Relaxed structures: BaSrBi4O12

Biaxial strain was applied to BaSrBi4O12 in the (001) plane. Positive strain is tensile. Indices refer to the conventional cell of the ordered crystal (C2/m). The atoms and the rest of the lattice relaxed, so that the only stress is the imposed one.

BaSrBi4O12 (C2/m), -1.6% biaxial strain in the (001) plane, relaxed in r2SCAN (VASP):
{"group": "C2/m", "cell": {"a": 12.26, "b": 9.558, "c": 5.67, "beta": 116.02}, "sites": [["Ba", "2a", 0, 0, 0], ["Bi", "8j", 0.2475, 0.3316, 0.2482], ["O", "4i", 0.1415, 0.5, 0.277], ["O", "4i", 0.1448, 0, 0.7645], ["O", "8j", 0.1421, 0.1896, 0.3413], ["O", "8j", 0.1442, 0.3159, 0.8347], ["Sr", "2d", 0, 0.5, 0.5]]}

BaSrBi4O12 (C2/m), -1.6% biaxial strain in the (001) plane, relaxed in PBEsol (VASP):
{"group": "C2/m", "cell": {"a": 12.194, "b": 9.548, "c": 5.665, "beta": 116.17}, "sites": [["Ba", "2a", 0, 0, 0], ["Bi", "8j", 0.2475, 0.3316, 0.2482], ["O", "4i", 0.1401, 0.5, 0.2762], ["O", "4i", 0.1432, 0, 0.7642], ["O", "8j", 0.1406, 0.189, 0.3394], ["O", "8j", 0.1428, 0.3163, 0.8329], ["Sr", "2d", 0, 0.5, 0.5]]}

BaSrBi4O12 (C2/m), -0.8% biaxial strain in the (001) plane, relaxed in r2SCAN (VASP):
{"group": "C2/m", "cell": {"a": 12.36, "b": 9.636, "c": 5.637, "beta": 116.32}, "sites": [["Ba", "2a", 0, 0, 0], ["Bi", "8j", 0.2476, 0.3325, 0.2483], ["O", "4i", 0.1422, 0.5, 0.2763], ["O", "4i", 0.1453, 0, 0.7636], ["O", "8j", 0.1427, 0.1901, 0.3384], ["O", "8j", 0.1447, 0.3153, 0.8322], ["Sr", "2d", 0, 0.5, 0.5]]}

BaSrBi4O12 (C2/m), -0.8% biaxial strain in the (001) plane, relaxed in PBEsol (VASP):
{"group": "C2/m", "cell": {"a": 12.293, "b": 9.625, "c": 5.631, "beta": 116.47}, "sites": [["Ba", "2a", 0, 0, 0], ["Bi", "8j", 0.2476, 0.3325, 0.2483], ["O", "4i", 0.1408, 0.5, 0.2755], ["O", "4i", 0.1437, 0, 0.7633], ["O", "8j", 0.1411, 0.1896, 0.3365], ["O", "8j", 0.1433, 0.3157, 0.8303], ["Sr", "2d", 0, 0.5, 0.5]]}

BaSrBi4O12 (C2/m), +0.8% biaxial strain in the (001) plane, relaxed in r2SCAN (VASP):
{"group": "C2/m", "cell": {"a": 12.443, "b": 9.791, "c": 5.571, "beta": 115.93}, "sites": [["Ba", "2a", 0, 0, 0], ["Bi", "8j", 0.2478, 0.3342, 0.2471], ["O", "4i", 0.1433, 0.5, 0.0129], ["O", "4i", 0.1458, 0, 0.5313], ["O", "8j", 0.1437, 0.1911, 0.9552], ["O", "8j", 0.1456, 0.3145, 0.4645], ["Sr", "2d", 0, 0.5, 0.5]]}

BaSrBi4O12 (C2/m), +0.8% biaxial strain in the (001) plane, relaxed in PBEsol (VASP):
{"group": "C2/m", "cell": {"a": 12.375, "b": 9.78, "c": 5.565, "beta": 116.06}, "sites": [["Ba", "2a", 0, 0, 0], ["Bi", "8j", 0.2478, 0.3342, 0.2472], ["O", "4i", 0.142, 0.5, 0.0111], ["O", "4i", 0.1443, 0, 0.5284], ["O", "8j", 0.1423, 0.1905, 0.9542], ["O", "8j", 0.1443, 0.3149, 0.4637], ["Sr", "2d", 0, 0.5, 0.5]]}

BaSrBi4O12 (C2/m), +1.6% biaxial strain in the (001) plane, relaxed in r2SCAN (VASP):
{"group": "C2/m", "cell": {"a": 12.41, "b": 9.869, "c": 5.539, "beta": 115.07}, "sites": [["Ba", "2a", 0, 0, 0], ["Bi", "8j", 0.2479, 0.3351, 0.2472], ["O", "4i", 0.1437, 0.5, 0.0158], ["O", "4i", 0.1459, 0, 0.5339], ["O", "8j", 0.1443, 0.1915, 0.9595], ["O", "8j", 0.1461, 0.3142, 0.4684], ["Sr", "2d", 0, 0.5, 0.5]]}

BaSrBi4O12 (C2/m), +1.6% biaxial strain in the (001) plane, relaxed in PBEsol (VASP):
{"group": "C2/m", "cell": {"a": 12.343, "b": 9.858, "c": 5.533, "beta": 115.2}, "sites": [["Ba", "2a", 0, 0, 0], ["Bi", "8j", 0.248, 0.3351, 0.2474], ["O", "4i", 0.1424, 0.5, 0.014], ["O", "4i", 0.1444, 0, 0.531], ["O", "8j", 0.1428, 0.191, 0.9585], ["O", "8j", 0.1448, 0.3146, 0.4677], ["Sr", "2d", 0, 0.5, 0.5]]}

BaSrBi4O12 (C2/m), +1.6% biaxial strain in the (001) plane, other dimensions held, relaxed in r2SCAN (VASP):
{"group": "C2/m", "cell": {"a": 12.544, "b": 9.869, "c": 5.622, "beta": 115.97}, "sites": [["Ba", "2a", 0, 0, 0], ["Bi", "8j", 0.2478, 0.3342, 0.2471], ["O", "4i", 0.1443, 0.5, 0.015], ["O", "4i", 0.1469, 0, 0.5326], ["O", "8j", 0.1449, 0.191, 0.9561], ["O", "8j", 0.1465, 0.3139, 0.4644], ["Sr", "2d", 0, 0.5, 0.5]]}

BaSrBi4O12 (C2/m), +1.6% biaxial strain in the (001) plane, other dimensions held, relaxed in PBEsol (VASP):
{"group": "C2/m", "cell": {"a": 12.474, "b": 9.858, "c": 5.616, "beta": 116.1}, "sites": [["Ba", "2a", 0, 0, 0], ["Bi", "8j", 0.2479, 0.3342, 0.2473], ["O", "4i", 0.143, 0.5, 0.0132], ["O", "4i", 0.1455, 0, 0.5297], ["O", "8j", 0.1435, 0.1905, 0.9553], ["O", "8j", 0.1452, 0.3143, 0.4637], ["Sr", "2d", 0, 0.5, 0.5]]}
